Relaxed structures: LiCuPb

Films of LiCuPb with (11-20) faces were cut to different thicknesses. Each has the bulk's composition, and bare surfaces. The in-plane lattice was held at the bulk's, and all atoms relaxed.

LiCuPb (P63/mmc), relaxed in PBE (GPAW):
{"group": "P6_3/mmc", "cell": {"a": 4.661, "c": 5.997}, "sites": [["Cu", "2d", "1/3", "2/3", 0.75], ["Li", "2a", 0, 0, 0], ["Pb", "2c", "1/3", "2/3", 0.25]]}

The (11-20) surface of LiCuPb (P63/mmc), 4.7 Å film, relaxed in PBE (GPAW):
12
Lattice="5.9969 0 0 0 8.0728 0 0 0 15.3316" pbc="T T F"
Pb 4.498 1.273 6.303
Pb 1.499 6.8 6.303
Cu 1.499 1.42 6.737
Li 0 4.036 6.694
Li 2.998 4.036 6.694
Cu 4.498 6.653 6.737
Li 0 0 8.638
Li 2.998 0 8.638
Cu 4.498 2.617 8.595
Cu 1.499 5.456 8.595
Pb 1.499 2.764 9.028
Pb 4.498 5.309 9.028

The (11-20) surface of LiCuPb (P63/mmc), 7.0 Å film, relaxed in PBE (GPAW):
18
Lattice="5.9969 0 0 0 8.0728 0 0 0 17.6633" pbc="T T F"
Pb 4.498 1.275 6.289
Pb 1.499 6.798 6.289
Li 0 4.036 6.539
Li 2.998 4.036 6.539
Cu 1.499 1.359 6.69
Cu 4.498 6.713 6.69
Li 0 0 8.832
Li 2.998 0 8.832
Cu 4.498 2.418 8.832
Pb 1.499 2.921 8.832
Pb 4.498 5.152 8.832
Cu 1.499 5.655 8.832
Cu 1.499 1.359 10.973
Cu 4.498 6.713 10.973
Li 0 4.036 11.124
Li 2.998 4.036 11.124
Pb 4.498 1.275 11.375
Pb 1.499 6.798 11.375

The (11-20) surface of LiCuPb (P63/mmc), 9.3 Å film, relaxed in PBE (GPAW):
24
Lattice="5.9969 0 0 0 8.0728 0 0 0 19.9949" pbc="T T F"
Pb 4.498 1.348 6.234
Pb 1.499 6.725 6.234
Li 0 4.036 6.649
Li 2.998 4.036 6.649
Cu 1.499 1.303 6.678
Cu 4.498 6.77 6.678
Li 0 0 8.716
Li 2.998 0 8.716
Cu 4.498 2.573 8.72
Cu 1.499 5.499 8.72
Pb 1.499 2.763 8.887
Pb 4.498 5.309 8.887
Pb 4.498 1.273 11.108
Pb 1.499 6.8 11.108
Cu 1.499 1.463 11.275
Li 0 4.036 11.279
Li 2.998 4.036 11.279
Cu 4.498 6.61 11.275
Li 0 0 13.345
Li 2.998 0 13.345
Cu 4.498 2.734 13.317
Cu 1.499 5.339 13.317
Pb 1.499 2.688 13.761
Pb 4.498 5.385 13.761
